Tetragonal Sc2AlInN4 from first principles

This crystal was modelled from ScInN2 (I41/amd; itself made from ScN by substitution) by making a 1 + 1 superlattice of In and Al (001) planes.

How was it computed?
PBEsol: plane-wave DFT (VASP), gave the structure
mBJ: DFT with a model potential (VASP), at the PBEsol geometry
SevenNet-0+D3(BJ): machine-learned potential, relaxed for itself

Computing times, on virtual CPUs of a shared server
Method | k-points | One run
PBEsol (VASP) | 7×7×7 | 3.3 min on 1 CPU
mBJ (VASP) | 7×7×7 | 10 min on 1 CPU
SevenNet-0+D3(BJ) | n/a | 1.3 s on 1 CPU
One run is the wall time to compute the 8-atom cell from scratch, at fixed geometry with those k-points, plus any analysis of its bands, orbitals and charges, which differs between methods.

In PBEsol, the valence edge lies off the points of symmetry and was only roughly located, which at times puts the hole mass 10% or more off.

Where are the atoms?
data_Sc2AlInN4
_symmetry_space_group_name_H-M 'I-4m2'
_symmetry_Int_Tables_number 119
_cell_length_a 4.479
_cell_length_b 4.479
_cell_length_c 8.743
_cell_angle_alpha 90
_cell_angle_beta 90
_cell_angle_gamma 90
loop_
_atom_site_label
_atom_site_fract_x
_atom_site_fract_y
_atom_site_fract_z
N1 0 0.5 0.0149
N2 0 0 0.2438
Sc1 0.5 0 0.25
Sc2 0 0 0
Al1 0 0.5 0.25
In1 0 0 0.5

Sc has 6 N at 2.13 to 2.32 Å; Al has 6 N at 2.06 to 2.24 Å; In has 6 N at 2.24 Å.

What does the calculation predict?
Property | Method and value
Band gap (eV) | PBEsol gives 1.34, mBJ gives 2.24
Formation energy (eV/atom) | PBEsol gives −1.214, SevenNet-0+D3(BJ) gives −1.288
Volume per atom (Å³) | PBEsol gives 10.96, SevenNet-0+D3(BJ) gives 11.00
Harmonic-mean electron mass (m_e) | PBEsol gives 0.449, mBJ gives 0.570
Harmonic-mean hole mass (m_e) | PBEsol gives 0.66, mBJ gives 0.73

In PBEsol the gap is indirect; the valence edge is mainly N p; the conduction edge is mainly Sc d.

What is known of its stability?
At 0 K, SevenNet-0+D3(BJ) finds it unstable, with imaginary vibration at the zone centre (down to 178i cm⁻¹).